Relaxed structures: HfAgZn14

One point defect at a time was put into HfAgZn14: Zn vacancy (next to 2 Ag, 2 Hf and 7 Zn); Ag-on-Zn antisite (next to 11 Zn); Zn vacancy (next to 1 Ag, 1 Hf and 9 Zn). The perfect cell has 32 atoms. Its lattice was held, and the atoms relaxed.

HfAgZn14 (Amm2), relaxed in PBEsol:
{"group": "Amm2", "cell": {"a": 8.413, "b": 6.246, "c": 9.082}, "sites": [["Ag", "2a", 0, 0, 0.5596], ["Hf", "2a", 0, 0, 0.9994], ["Zn", "2b", 0.5, 0, 0.017], ["Zn", "2b", 0.5, 0, 0.5834], ["Zn", "4c", 0.2454, 0, 0.7571], ["Zn", "4c", 0.2577, 0, 0.1951], ["Zn", "4d", 0, 0.2051, 0.2777], ["Zn", "4e", 0.5, 0.2131, 0.2982], ["Zn", "8f", 0.2577, 0.2155, 0.4742]]}

A neutral Zn vacancy (next to 2 Ag, 2 Hf and 7 Zn) in HfAgZn14 (Amm2), 32-atom cell, relaxed in PBEsol:
31
Lattice="0 -6.2456 0 8.4134 0 0 0 0 9.0824" pbc="T T T"
Zn 4.207 -0.073 0.239
Ag 0 -3.064 0.525
Zn 4.207 -3.238 0.822
Zn 1.964 -0.302 1.915
Zn 6.449 -0.302 1.915
Zn 2.027 -3.018 2.31
Zn 6.387 -3.018 2.31
Zn 0 -4.986 2.446
Zn 4.207 -5.062 2.676
Zn 4.207 -1.393 2.65
Zn 2.066 -4.867 4.177
Zn 6.347 -4.867 4.177
Hf 0 -2.938 4.379
Zn 2.321 -1.27 4.445
Zn 6.093 -1.27 4.445
Zn 4.207 -3.187 4.576
Ag 0 -0.006 5.063
Zn 4.207 -5.803 5.366
Zn 2.167 -3.211 6.244
Zn 6.247 -3.211 6.244
Zn 2.074 -6.159 6.924
Zn 6.339 -6.159 6.924
Zn 0 -1.857 7.009
Zn 4.207 -1.632 6.986
Zn 0 -4.393 7.058
Zn 4.207 -4.249 7.468
Zn 2.236 -1.838 8.764
Zn 6.178 -1.838 8.764
Zn 2.145 -4.553 9.023
Zn 6.268 -4.553 9.023
Hf 0 -0.084 9.058

A neutral Ag-on-Zn antisite (next to 11 Zn) in HfAgZn14 (Amm2), 32-atom cell, relaxed in PBEsol:
32
Lattice="0 -6.2456 0 8.4134 0 0 0 0 9.0824" pbc="T T T"
Zn 4.207 -6.179 0.155
Ag 0 -3.081 0.542
Zn 4.207 -3.313 0.728
Zn 2.151 -6.134 1.754
Zn 6.263 -6.134 1.754
Zn 2.048 -3.156 2.341
Zn 6.366 -3.156 2.341
Zn 0 -4.945 2.53
Zn 0 -1.257 2.539
Ag 4.207 -1.394 2.61
Zn 4.207 -4.947 2.798
Zn 2.14 -4.906 4.325
Zn 6.273 -4.906 4.325
Zn 2.159 -1.358 4.317
Zn 6.255 -1.358 4.317
Hf 0 -3.109 4.541
Zn 4.207 -3.128 4.707
Ag 0 -0.014 5.101
Zn 4.207 -0.001 5.26
Zn 2.165 -3.117 6.314
Zn 6.249 -3.117 6.314
Zn 2.067 -0.044 6.878
Zn 6.347 -0.044 6.878
Zn 0 -4.414 7.05
Zn 0 -1.858 7.094
Zn 4.207 -4.445 7.224
Zn 4.207 -1.767 7.247
Zn 2.12 -4.446 8.768
Zn 6.294 -4.446 8.768
Zn 2.216 -1.755 8.925
Zn 6.198 -1.755 8.925
Hf 0 0 9.077

A neutral Ag-on-Zn antisite (next to 11 Zn) in HfAgZn14 (Amm2), 32-atom cell, relaxed in r2SCAN:
32
Lattice="0 -6.2844 0 8.4411 0 0 0 0 9.1443" pbc="T T T"
Zn 4.221 -6.212 0.146
Ag 0 -3.094 0.549
Zn 4.221 -3.356 0.747
Zn 2.159 -6.153 1.754
Zn 6.282 -6.153 1.754
Zn 2.057 -3.184 2.363
Zn 6.384 -3.184 2.363
Zn 0 -4.975 2.54
Ag 4.221 -1.418 2.62
Zn 0 -1.262 2.553
Zn 4.221 -5.008 2.826
Zn 2.144 -4.949 4.345
Zn 6.297 -4.949 4.345
Zn 2.178 -1.372 4.364
Zn 6.263 -1.372 4.364
Hf 0 -3.128 4.564
Zn 4.221 -3.168 4.739
Ag 0 -0.021 5.139
Zn 4.221 -6.253 5.313
Zn 2.169 -3.144 6.353
Zn 6.272 -3.144 6.353
Zn 2.081 -0.044 6.933
Zn 6.36 -0.044 6.933
Zn 0 -4.447 7.088
Zn 0 -1.872 7.14
Zn 4.221 -4.432 7.292
Zn 4.221 -1.766 7.28
Zn 2.123 -4.463 8.817
Zn 6.318 -4.463 8.817
Zn 2.233 -1.761 8.993
Zn 6.208 -1.761 8.993
Hf 0 0 9.133
